Relaxed structures: Na2YInI6

In Na2YInI6, one Na atom in 6 (site 2 of 2) was replaced by Mn, Cd or Hg. All runs used one cell of 30 atoms, in which the atoms and the lattice relaxed.

Mn substituting for Na (site 2 of 2) in Na2YInI6 (R3), 1 in 6, spin-polarized, relaxed in HSE06:
30
Lattice="4.0447 7.0056 0 8.0894 0 0 0 0 -21.8479" pbc="T T T"
Na 0 0 -21.827
I 9.125 2.516 -20.153
I 5.706 4.851 -20.153
I 9.437 6.645 -20.153
In 4.045 2.335 -18.568
Na 8.089 4.67 -17.828
I 2.572 0.043 -16.215
I 6.766 2.205 -16.215
I 2.796 4.757 -16.215
Na 4.045 2.335 -14.588
Y 0 0 -14.54
I 5.63 0.185 -12.701
I 1.39 2.037 -12.701
I 5.114 4.783 -12.701
Mn 0 0 -11.41
In 8.089 4.67 -11.111
I 2.574 0.146 -9.16
I 6.676 2.157 -9.16
I 2.884 4.703 -9.16
Y 4.045 2.335 -7.62
Na 8.089 4.67 -7.349
I 5.013 0.169 -5.707
I 1.684 2.579 -5.707
I 5.436 4.257 -5.707
In 0 0 -4.211
Na 4.045 2.335 -3.379
I 6.888 2.418 -1.836
I 10.641 4.756 -1.836
I 6.739 6.837 -1.836
Y 8.089 4.67 -0.191

Mn substituting for Na (site 2 of 2) in Na2YInI6 (R3), 1 in 6, spin-polarized, relaxed in PBEsol:
30
Lattice="3.9476 6.8375 0 7.8953 0 0 0 0 -21.3622" pbc="T T T"
I 8.965 2.434 -19.697
I 5.52 4.694 -19.697
I 9.2 6.547 -19.697
In 3.948 2.279 -18.059
Na 7.895 4.558 -17.475
I 2.514 0.033 -15.855
I 6.61 2.161 -15.855
I 2.719 4.644 -15.855
Y 0 0 -14.165
Na 3.948 2.279 -14.213
I 5.49 0.172 -12.348
I 1.352 1.997 -12.348
I 5.001 4.668 -12.348
Mn 0 0 -11.031
In 7.895 4.558 -10.837
I 2.424 0.137 -8.995
I 6.565 2.031 -8.995
I 2.854 4.67 -8.995
Y 3.948 2.279 -7.48
Na 7.895 4.558 -7.296
I 4.905 0.129 -5.59
I 1.606 2.525 -5.59
I 5.331 4.184 -5.59
In 0 0 -4.117
Na 3.948 2.279 -3.348
I 6.736 2.341 -1.855
I 10.395 4.663 -1.855
I 6.555 6.671 -1.855
Y 7.895 4.558 -0.191
Na 0 0 -0.009

Mn substituting for Na (site 2 of 2) in Na2YInI6 (R3), 1 in 6, spin-polarized, relaxed in r2SCAN:
30
Lattice="4.0106 6.9465 0 8.0212 0 0 0 0 -21.7851" pbc="T T T"
I 9.065 2.466 -20.087
I 5.624 4.81 -20.087
I 9.374 6.618 -20.087
In 4.011 2.316 -18.49
Na 8.021 4.631 -17.817
I 2.571 0.019 -16.17
I 6.719 2.217 -16.17
I 2.742 4.71 -16.17
Y 0 0 -14.496
Na 4.011 2.316 -14.541
I 5.556 0.188 -12.647
I 1.395 2.041 -12.647
I 5.081 4.718 -12.647
Mn 0 0 -11.37
In 8.021 4.631 -11.067
I 2.519 0.142 -9.134
I 6.639 2.111 -9.134
I 2.874 4.694 -9.134
Y 4.011 2.316 -7.58
Na 8.021 4.631 -7.395
I 4.964 0.128 -5.671
I 1.64 2.583 -5.671
I 5.428 4.235 -5.671
In 0 0 -4.204
Na 4.011 2.316 -3.392
I 6.81 2.387 -1.844
I 10.57 4.704 -1.844
I 6.683 6.802 -1.844
Y 8.021 4.631 -0.187
Na 0 0 -0.01

Cd substituting for Na (site 2 of 2) in Na2YInI6 (R3), 1 in 6, spin-polarized, relaxed in HSE06:
30
Lattice="4.0517 7.0178 0 8.1035 0 0 0 0 -22.3973" pbc="T T T"
Na 0 0 -22.384
I 9.13 2.519 -20.699
I 5.72 4.87 -20.699
I 9.461 6.647 -20.699
In 4.052 2.339 -19.148
Na 8.103 4.679 -18.384
I 2.555 0.065 -16.797
I 6.77 2.18 -16.797
I 2.831 4.773 -16.797
Y 0 0 -15.162
Na 4.052 2.339 -14.964
I 5.716 0.186 -13.274
I 1.355 1.975 -13.274
I 5.084 4.857 -13.274
In 8.103 4.679 -11.703
Cd 0 0 -10.829
I 2.883 0.084 -9.282
I 6.589 2.455 -9.282
I 2.683 4.478 -9.282
Y 4.052 2.339 -7.624
Na 8.103 4.679 -7.409
I 5.09 0.182 -5.737
I 1.664 2.519 -5.737
I 5.401 4.317 -5.737
In 0 0 -4.169
Na 4.052 2.339 -3.422
I 6.88 2.434 -1.826
I 10.659 4.741 -1.826
I 6.771 6.861 -1.826
Y 8.103 4.679 -0.192

Cd substituting for Na (site 2 of 2) in Na2YInI6 (R3), 1 in 6, spin-polarized, relaxed in PBEsol:
30
Lattice="3.9708 6.8776 0 7.9416 0 0 0 0 -21.8522" pbc="T T T"
I 8.985 2.446 -20.171
I 5.568 4.751 -20.171
I 9.273 6.558 -20.171
In 3.971 2.293 -18.624
Na 7.942 4.585 -17.951
I 2.518 0.071 -16.399
I 6.621 2.145 -16.399
I 2.773 4.661 -16.399
Y 0 0 -14.768
Na 3.971 2.293 -14.584
I 5.586 0.177 -12.883
I 1.331 1.951 -12.883
I 4.995 4.749 -12.883
In 7.942 4.585 -11.353
Cd 0 0 -10.588
I 2.8 0.075 -9.114
I 6.477 2.387 -9.114
I 2.636 4.415 -9.114
Y 3.971 2.293 -7.456
Na 7.942 4.585 -7.266
I 5.018 0.154 -5.594
I 1.595 2.455 -5.594
I 5.299 4.269 -5.594
In 0 0 -4.043
Na 3.971 2.293 -3.37
I 6.749 2.373 -1.824
I 10.453 4.658 -1.824
I 6.622 6.723 -1.824
Y 7.942 4.585 -0.181
Na 0 0 -0.013

Cd substituting for Na (site 2 of 2) in Na2YInI6 (R3), 1 in 6, spin-polarized, relaxed in r2SCAN:
30
Lattice="4.0176 6.9586 0 8.0351 0 0 0 0 -22.3341" pbc="T T T"
I 9.061 2.464 -20.624
I 5.639 4.838 -20.624
I 9.406 6.615 -20.624
In 4.018 2.32 -19.076
Na 8.035 4.639 -18.36
I 2.552 0.043 -16.753
I 6.722 2.189 -16.753
I 2.779 4.727 -16.753
Y 0 0 -15.106
Na 4.018 2.32 -14.954
I 5.636 0.195 -13.217
I 1.369 1.98 -13.217
I 5.048 4.784 -13.217
In 8.035 4.639 -11.647
Cd 0 0 -10.83
I 2.83 0.079 -9.266
I 6.552 2.411 -9.266
I 2.671 4.468 -9.266
Y 4.018 2.32 -7.595
Na 8.035 4.639 -7.418
I 5.058 0.148 -5.708
I 1.617 2.504 -5.708
I 5.378 4.306 -5.708
In 0 0 -4.139
Na 4.018 2.32 -3.444
I 6.792 2.409 -1.825
I 10.588 4.678 -1.825
I 6.725 6.831 -1.825
Y 8.035 4.639 -0.179
Na 0 0 -0.022

Hg substituting for Na (site 2 of 2) in Na2YInI6 (R3), 1 in 6, spin-polarized, relaxed in HSE06:
30
Lattice="4.053 7.02 0 8.106 0 0 0 0 -22.3678" pbc="T T T"
Na 0 0 -22.347
I 9.136 2.522 -20.675
I 5.723 4.867 -20.675
I 9.46 6.651 -20.675
In 4.053 2.34 -19.109
Na 8.106 4.68 -18.349
I 2.55 0.066 -16.779
I 6.773 2.176 -16.779
I 2.835 4.778 -16.779
Y 0 0 -15.127
Na 4.053 2.34 -14.95
I 5.709 0.19 -13.263
I 1.363 1.981 -13.263
I 5.087 4.849 -13.263
In 8.106 4.68 -11.734
Hg 0 0 -10.739
I 2.89 0.086 -9.274
I 6.587 2.46 -9.274
I 2.682 4.475 -9.274
Y 4.053 2.34 -7.61
Na 8.106 4.68 -7.406
I 5.088 0.18 -5.731
I 1.665 2.524 -5.731
I 5.407 4.316 -5.731
In 0 0 -4.16
Na 4.053 2.34 -3.408
I 6.887 2.433 -1.831
I 10.662 4.748 -1.831
I 6.769 6.859 -1.831
Y 8.106 4.68 -0.192

Hg substituting for Na (site 2 of 2) in Na2YInI6 (R3), 1 in 6, spin-polarized, relaxed in PBEsol:
30
Lattice="3.9752 6.8852 0 7.9504 0 0 0 0 -21.8087" pbc="T T T"
I 8.988 2.449 -20.126
I 5.577 4.762 -20.126
I 9.286 6.56 -20.126
In 3.975 2.295 -18.584
Na 7.95 4.59 -17.894
I 2.513 0.081 -16.377
I 6.624 2.135 -16.377
I 2.789 4.669 -16.377
Y 0 0 -14.726
Na 3.975 2.295 -14.563
I 5.575 0.168 -12.876
I 1.333 1.973 -12.876
I 5.018 4.745 -12.876
In 7.95 4.59 -11.358
Hg 0 0 -10.518
I 2.837 0.081 -9.103
I 6.462 2.416 -9.103
I 2.627 4.388 -9.103
Y 3.975 2.295 -7.431
Na 7.95 4.59 -7.255
I 5.027 0.154 -5.579
I 1.595 2.455 -5.579
I 5.304 4.276 -5.579
In 0 0 -4.025
Na 3.975 2.295 -3.348
I 6.763 2.376 -1.825
I 10.461 4.669 -1.825
I 6.627 6.725 -1.825
Y 7.95 4.59 -0.173
Na 0 0 -0.007

Hg substituting for Na (site 2 of 2) in Na2YInI6 (R3), 1 in 6, spin-polarized, relaxed in r2SCAN:
30
Lattice="4.0202 6.9633 0 8.0405 0 0 0 0 -22.3234" pbc="T T T"
I 9.068 2.468 -20.616
I 5.644 4.839 -20.616
I 9.409 6.619 -20.616
In 4.02 2.321 -19.059
Na 8.041 4.642 -18.341
I 2.547 0.046 -16.755
I 6.727 2.183 -16.755
I 2.786 4.735 -16.755
Y 0 0 -15.089
Na 4.02 2.321 -14.961
I 5.626 0.193 -13.231
I 1.375 1.995 -13.231
I 5.061 4.775 -13.231
In 8.041 4.642 -11.678
Hg 0 0 -10.774
I 2.858 0.076 -9.258
I 6.546 2.437 -9.258
I 2.657 4.45 -9.258
Y 4.02 2.321 -7.581
Na 8.041 4.642 -7.407
I 5.065 0.15 -5.701
I 1.617 2.502 -5.701
I 5.378 4.312 -5.701
In 0 0 -4.124
Na 4.02 2.321 -3.43
I 6.801 2.41 -1.827
I 10.593 4.685 -1.827
I 6.727 6.832 -1.827
Y 8.041 4.642 -0.175
Na 0 0 -0.014
